Crystal record: PbAl2O4 (P6322)

PbAl2O4 was derived from BaAl2O4 (P6322) by replacing Ba by Pb.

HSE06: hybrid DFT (our DFT code), gave the structure
r2SCAN: meta-GGA DFT (our DFT code), relaxed for itself
MACE-MPA-0: machine-learned potential, relaxed for itself
MVS: meta-GGA DFT (VASP), at the HSE06 geometry

Computing times, on virtual CPUs of a shared AMD EPYC server
Method | k-points | One run
HSE06 (our DFT code) | 5×5×3 | 51 s on 2 CPUs
r2SCAN (our DFT code) | 5×5×3 | 34 s on 1 CPU
MVS (VASP) | 5×5×3 | not given
MS2 (VASP) | 5×5×3 | not given
B1WC (VASP) | 3×3×2 | not given
HSE06+BSE (VASP) | 5×5×3 | not given
MACE-MPA-0 | n/a | under 1 s on 1 CPU
One run is the wall time to compute the 14-atom cell from scratch, at fixed geometry with those k-points, plus any analysis of its bands, orbitals and charges, which differs between methods. Semilocal runs correct the energies, forces and stresses of B1WC (VASP) for a coarse k-mesh, and a single run's time leaves them out. The time of a method with +BSE in its name includes its semilocal bands and screening, but not the run whose gap it borrows.

A machine-learned potential finds that this structure, once disturbed, distorts and gains at least 46 meV per atom. Spin-orbit coupling is left out of the properties listed below, though the crystal holds Pb. MVS is the meta-GGA “made very simple”, a forerunner of SCAN.

Hexagonal, P6322 (No. 182), with a = 5.122 Å, c = 8.742 Å
O 2c (1/3, 2/3, 1/4), 6g (0, 0.6589, 0)
Al 4f (1/3, 2/3, 0.053)
Pb 2b (0, 0, 1/4)

Property | HSE06 | r2SCAN | MACE-MPA-0 | MVS
Band gap (eV) | 4.42 | 3.53 | n/a | 3.74
Formation energy (eV/atom) | −2.474 | −2.636 | −2.579 | n/a
Volume per atom (Å³) | 14.18 | 14.14 | 14.60 | n/a
Harmonic-mean electron mass (m_e) | n/a | 0.901 | n/a | 0.846
Harmonic-mean hole mass (m_e) | n/a | n/a | n/a | 3.58
Highest TO phonon at Γ (cm⁻¹) | 1007 | 1005 | 941 | n/a

In HSE06 the gap is indirect. Excitons were added by the Bethe-Salpeter equation (HSE06+BSE, in VASP), on PBEsol bands moved rigidly to the gap of HSE06. In tests, such excitons' binding energies lay up to 35% above those of published calculations. The ions are held still. In a polar crystal their screening weakens the real binding, at times severalfold if it is well under 1 eV. The equation's k-mesh and limited bands can put its refractive index 5% off, or 10% near the absorption edge. HSE06's gap is often 1 to 3 eV too narrow in a wide-gap crystal, and about 1 eV in a thin film, which puts the excitons too low by as much, and an index up to 15% too high. In HSE06+BSE, the lowest direct exciton's binding energy is 0.63 eV, the lowest bright exciton's energy is 3.94 eV and the mean refractive index at 589 nm is 2.18. The binding energy counts from the smallest direct gap, and that exciton is dark or weak.

At 0 K, HSE06 finds it unstable, with imaginary vibration at the zone centre (down to 136i cm⁻¹).